Relaxed structures: Pt

One point defect at a time was put into strained Pt: Pt vacancy; H interstitial; C interstitial. The perfect cell has 27 atoms. Its lattice was held, and the atoms relaxed.

Pt (I4/mmm), under -1% of biaxial strain in the (001) plane, relaxed in PBE (VASP):
{"group": "I4/mmm", "cell": {"a": 2.777, "c": 4.026}, "sites": [["Pt", "2a", 0, 0, 0]]}

A neutral Pt vacancy in Pt (I4/mmm), under -1% of biaxial strain in the (001) plane, 27-atom cell, relaxed in PBE (VASP):
{"group": "I4/mmm", "cell": {"a": 8.332, "c": 12.077}, "sites": [["Pt", "4e", 0, 0, 0.3316], ["Pt", "8h", 0.1676, 0.1676, 0.5], ["Pt", "8i", 0, 0.3254, 0], ["Pt", "16m", 0.1633, 0.1633, 0.1628], ["Pt", "16n", 0, 0.3332, 0.3332]]}

A neutral H interstitial in Pt (I4/mmm), under -1% of biaxial strain in the (001) plane, 27-atom cell, relaxed in PBE (VASP):
{"group": "I4/mmm", "cell": {"a": 8.332, "c": 12.077}, "sites": [["H", "2a", 0, 0, 0], ["Pt", "2b", 0, 0, 0.5], ["Pt", "4e", 0, 0, 0.1701], ["Pt", "8h", 0.1694, 0.1694, 0], ["Pt", "8j", 0, 0.3335, 0.5], ["Pt", "16m", 0.1668, 0.1668, 0.3334], ["Pt", "16n", 0, 0.334, 0.1671]]}

A neutral C interstitial in Pt (I4/mmm), under -1% of biaxial strain in the (001) plane, 27-atom cell, relaxed in PBE (VASP):
{"group": "I4/mmm", "cell": {"a": 8.332, "c": 12.077}, "sites": [["C", "2a", 0, 0, 0], ["Pt", "2b", 0, 0, 0.5], ["Pt", "4e", 0, 0, 0.1714], ["Pt", "8h", 0.173, 0.173, 0], ["Pt", "8j", 0, 0.3332, 0.5], ["Pt", "16m", 0.1664, 0.1664, 0.3331], ["Pt", "16n", 0, 0.3352, 0.1678]]}
